Relaxed structures: InGaSeTe

In InGaSeTe, every In atom was replaced by Na, Ag, Au or Tl. Each began in the structure of InGaSeTe, and the atoms and the lattice relaxed within its symmetry.

AuGaSeTe (P4/mmm), unstable to distortion according to a learned potential, relaxed in PBEsol (GPAW):
{"group": "P4/mmm", "cell": {"a": 3.985, "c": 5.576}, "sites": [["Au", "1a", 0, 0, 0], ["Ga", "1b", 0, 0, 0.5], ["Se", "1d", 0.5, 0.5, 0.5], ["Te", "1c", 0.5, 0.5, 0]]}

AgGaSeTe (P4mm), held on the lattice of InGaSeTe, relaxed in PBEsol (GPAW):
{"group": "P4mm", "cell": {"a": 3.516, "c": 7.475}, "sites": [["Ag", "1a", 0, 0, 0.9918], ["Ga", "1a", 0, 0, 0.5652], ["Se", "1b", 0.5, 0.5, 0.7238], ["Te", "1b", 0.5, 0.5, 0.2192]]}
